Trigonal Sb4AlGaN3P3 from first principles

Sb4AlGaN3P3 was derived from In4Ga2N3P3 (P3m1; itself made from InN by substitution) by making a 2 + 2 superlattice of Ga and Al (0001) planes (on the ordered crystal's own axes), then replacing In by Sb.

Method
VASP relaxed the cell in LDA, with PBE PAW potentials (N, Al, P, Ga_d, Sb), a 520 eV cutoff, Gaussian smearing of 0.1 eV. A copy was also relaxed with the machine-learned potential PET-OMat-S.

Computing times, on virtual CPUs of a shared server
Method | k-points | One run
LDA (VASP) | 10×10×1 | 2.9 min on 4 CPUs
PET-OMat-S | n/a | under 1 s on 1 CPU
One run is the wall time to compute the 24-atom cell from scratch, at fixed geometry with those k-points, plus any analysis of its bands, orbitals and charges, which differs between methods.

The cell's proportions changed by 25% as it relaxed. A machine-learned potential finds that this structure, once disturbed, distorts and gains at least 107 meV per atom. The density of states is a broadened average over interpolated bands, and can be 20% or more from the value at the Fermi level itself. The formation energy's elemental references include orthorhombic P.

Structure
The crystal is trigonal (P3m1). Its primitive cell in extended XYZ format, in Å:
24
Lattice="3.5871 0 0 -1.7936 3.1065 0 0 0 44.6082" pbc="T T T"
N 1.794 1.036 7.705
N 1.794 1.036 29.966
N 0 2.071 9.593
N 0 2.071 31.819
N 1.794 1.036 20.995
N 1.794 1.036 43.446
P 0 2.071 2.886
P 0 2.071 25.11
P 1.794 1.036 13.449
P 1.794 1.036 35.706
P 0 2.071 18.138
P 0 2.071 40.524
Al 0 2.071 7.727
Al 1.794 1.036 19.078
Ga 0 2.071 29.887
Ga 1.794 1.036 41.437
Sb 1.794 1.036 4.372
Sb 1.794 1.036 26.591
Sb 0 2.071 21.807
Sb 0 2.071 44.277
Sb 1.794 1.036 10.162
Sb 1.794 1.036 32.392
Sb 0 2.071 14.94
Sb 0 2.071 37.193

Properties
Property | Method and value
Formation energy (eV/atom) | LDA gives 0.116, PET-OMat-S gives 0.184
Volume per atom (Å³) | LDA gives 20.71, PET-OMat-S gives 23.75
Density of states within 0.4 eV of E_F (states/eV per atom) | LDA gives 0.25

It has no band gap in LDA.

Stability
At 0 K, PET-OMat-S finds a vibration that is very soft or unstable. In LDA it is unstable against its elements.